Computed properties of ScGa3C (Pm-3m)

This crystal was modelled from ScAg3C (Pm-3m; itself made from ScRu3C by substitution) by replacing Ag by Ga.

Method
LDA: plane-wave DFT (VASP), gave the structure
PET-OMat-S: machine-learned potential, relaxed for itself
SCAN: meta-GGA DFT (VASP), relaxed for itself
PBE: plane-wave DFT (GPAW), relaxed for itself

Computing times, on virtual CPUs of a shared server
Method | k-points | One run
LDA (VASP) | 8×8×8 | not given
PBE (GPAW) | 8×8×8 | 37 s on 2 CPUs
SCAN (VASP) | 8×8×8 | not given
PET-OMat-S | n/a | under 1 s on 1 CPU
One run is the wall time to compute the 5-atom cell from scratch, at fixed geometry with those k-points, plus any analysis of its bands, orbitals and charges, which differs between methods.

A machine-learned potential finds that this structure, once disturbed, distorts and gains at least 457 meV per atom. The density of states is a broadened average over interpolated bands, and can be 20% or more from the value at the Fermi level itself. LDA: This metal's shear constants change too much with the k-mesh or smearing to give. The formation energy's elemental references include diamond-cubic C.

Structure
Cubic, Pm-3m (No. 221), with a = 4.265 Å
C 1b (1/2, 1/2, 1/2)
Sc 1a (0, 0, 0)
Ga 3c (0, 1/2, 1/2)

Properties
Property | LDA | PET-OMat-S | SCAN | PBE
Formation energy (eV/atom) | 0.528 | 0.500 | n/a | 0.519
Volume per atom (Å³) | 15.51 | 16.81 | 16.15 | 16.98
Density of states at E_F (states/eV per atom) | 0.61 | n/a | 0.56 | 0.64

It has no band gap in LDA. With 11×11×11 k-points in place of 8×8×8, LDA gives a density of states at E_F of 0.55 states/eV per atom.

Stability
At 0 K, LDA finds it unstable against strain. In LDA it is unstable against its elements.